Relaxed structures: TiCu

In TiCu, every Ti atom was replaced by Al, Zr or In. Each began in the structure of TiCu, and the atoms and the lattice relaxed within its symmetry.

TiCu (P4/nmm), relaxed in rev-vdW-DF2 (VASP):
{"group": "P4/nmm", "origin": 2, "cell": {"a": 3.101, "c": 5.88}, "sites": [["Cu", "2c", 0.25, 0.25, 0.8895], ["Ti", "2c", 0.25, 0.25, 0.356]]}

AlCu (P4/nmm), unstable to distortion according to a learned potential, relaxed in rev-vdW-DF2 (VASP):
{"group": "P4/nmm", "origin": 2, "cell": {"a": 3.237, "c": 5.202}, "sites": [["Al", "2c", 0.25, 0.25, 0.3517], ["Cu", "2c", 0.25, 0.25, 0.8652]]}

AlCu (P4/nmm), unstable to distortion according to a learned potential, relaxed in r2SCAN (our DFT code):
{"group": "P4/nmm", "origin": 2, "cell": {"a": 3.185, "c": 5.229}, "sites": [["Al", "2c", 0.25, 0.25, 0.3525], ["Cu", "2c", 0.25, 0.25, 0.8685]]}

ZrCu (P4/nmm), relaxed in rev-vdW-DF2 (VASP):
{"group": "P4/nmm", "origin": 2, "cell": {"a": 3.288, "c": 6.384}, "sites": [["Cu", "2c", 0.25, 0.25, 0.9031], ["Zr", "2c", 0.25, 0.25, 0.3405]]}

ZrCu (P4/nmm), relaxed in AM05 (SIESTA):
{"group": "P4/nmm", "origin": 2, "cell": {"a": 3.238, "c": 6.386}, "sites": [["Cu", "2c", 0.25, 0.25, 0.9055], ["Zr", "2c", 0.25, 0.25, 0.3398]]}

InCu (P4/nmm), unstable to distortion according to a learned potential, relaxed in PBEsol (our DFT code):
{"group": "P4/nmm", "origin": 2, "cell": {"a": 3.1, "c": 7.309}, "sites": [["Cu", "2c", 0.25, 0.25, 0.9194], ["In", "2c", 0.25, 0.25, 0.3173]]}

InCu (P4/nmm), unstable to distortion according to a learned potential, relaxed in rev-vdW-DF2 (VASP):
{"group": "P4/nmm", "origin": 2, "cell": {"a": 3.173, "c": 7.311}, "sites": [["Cu", "2c", 0.25, 0.25, 0.9217], ["In", "2c", 0.25, 0.25, 0.3188]]}

InCu (P4/nmm), unstable to distortion according to a learned potential, relaxed in r2SCAN (our DFT code):
{"group": "P4/nmm", "origin": 2, "cell": {"a": 3.109, "c": 7.409}, "sites": [["Cu", "2c", 0.25, 0.25, 0.9196], ["In", "2c", 0.25, 0.25, 0.3157]]}

InCu (P4/nmm), held on the lattice of TiCu, relaxed in PBEsol (our DFT code):
{"group": "P4/nmm", "origin": 2, "cell": {"a": 3.078, "c": 5.835}, "sites": [["Cu", "2c", 0.25, 0.25, 0.9039], ["In", "2c", 0.25, 0.25, 0.3389]]}

InCu (P4/nmm), held on the lattice of TiCu, relaxed in rev-vdW-DF2 (VASP):
{"group": "P4/nmm", "origin": 2, "cell": {"a": 3.101, "c": 5.88}, "sites": [["Cu", "2c", 0.25, 0.25, 0.9041], ["In", "2c", 0.25, 0.25, 0.339]]}

InCu (P4/nmm), held on the lattice of TiCu, relaxed in r2SCAN (our DFT code):
{"group": "P4/nmm", "origin": 2, "cell": {"a": 3.101, "c": 5.868}, "sites": [["Cu", "2c", 0.25, 0.25, 0.9039], ["In", "2c", 0.25, 0.25, 0.3385]]}
